Relaxed structures: TiSn2S6

In a sheet of TiSn2S6, every Sn atom was replaced by Mo or Hf. Each began in the structure of TiSn2S6, and the atoms and the in-plane lattice relaxed within its symmetry.

A sheet of TiSn2S6, relaxed in PW91 (SIESTA):
9
Lattice="9.7048 0.0012 0 -0.6775 3.5614 0 0 0 15.9773" pbc="T T F"
S 1.187 0.226 6.52
S 7.305 1.39 6.486
S 3.742 2.557 6.578
Ti 3.169 0.603 7.989
Sn -0.254 1.797 7.982
Sn 5.915 2.97 7.995
S 1.92 2.21 9.399
S 5.152 0.98 9.457
S 8.061 3.379 9.491

A sheet of TiMo2S6, relaxed in PBEsol (VASP):
9
Lattice="8.5186 -0.001 0 -0.5954 3.1299 0 0 0 15.9276" pbc="T T F"
S 6.429 1.223 6.286
S 0.893 0.17 6.511
S 3.425 2.273 6.491
Mo 5.44 2.657 7.935
Ti 2.782 0.529 7.964
Mo 8.047 1.531 7.992
S 4.671 0.889 9.416
S 1.543 1.915 9.436
S 7.058 2.964 9.642

A sheet of TiMo2S6, relaxed in PW91 (SIESTA):
9
Lattice="8.7089 0.0013 0 -0.6079 3.1955 0 0 0 15.9276" pbc="T T F"
S 6.567 1.249 6.268
S 0.905 0.172 6.522
S 3.506 2.322 6.496
Mo 5.587 2.718 7.93
Ti 2.844 0.541 7.964
Mo 8.203 1.561 7.998
S 4.783 0.91 9.406
S 1.575 1.955 9.432
S 7.222 3.029 9.66

A sheet of TiHf2S6, relaxed in PW91 (SIESTA):
9
Lattice="9.4528 -0.0223 0 -0.6685 3.514 0 0 0 15.9746" pbc="T T F"
S 7.149 1.36 6.512
S 1.132 0.215 6.558
S 3.683 2.521 6.572
Ti 3.086 0.587 7.987
Hf -0.251 1.773 8.012
Hf 5.754 2.915 7.962
S 5.04 0.959 9.416
S 1.82 2.167 9.403
S 7.806 3.306 9.463

A sheet of TiMo2S6, held on the lattice of TiSn2S6, relaxed in PBEsol (VASP):
9
Lattice="9.5173 0.0021 0 -0.6641 3.4907 0 0 0 15.9773" pbc="T T F"
S 7.149 1.36 6.403
S 0.884 0.168 6.78
S 3.897 2.55 6.769
Mo 6.219 2.992 7.946
Ti 3.108 0.591 7.989
Mo 8.851 1.684 8.031
S 5.333 1.014 9.198
S 1.655 2.123 9.208
S 7.92 3.315 9.574

A sheet of TiMo2S6, held on the lattice of TiSn2S6, relaxed in PW91 (SIESTA):
9
Lattice="9.7034 -0.0001 0 -0.6779 3.5633 0 0 0 15.9773" pbc="T T F"
S 7.29 1.387 6.409
S 0.899 0.171 6.766
S 3.945 2.597 6.755
Ti 3.169 0.603 7.989
Mo 9.032 1.718 8.019
Mo 6.331 3.051 7.958
S 5.439 1.035 9.212
S 1.715 2.172 9.222
S 8.073 3.382 9.568
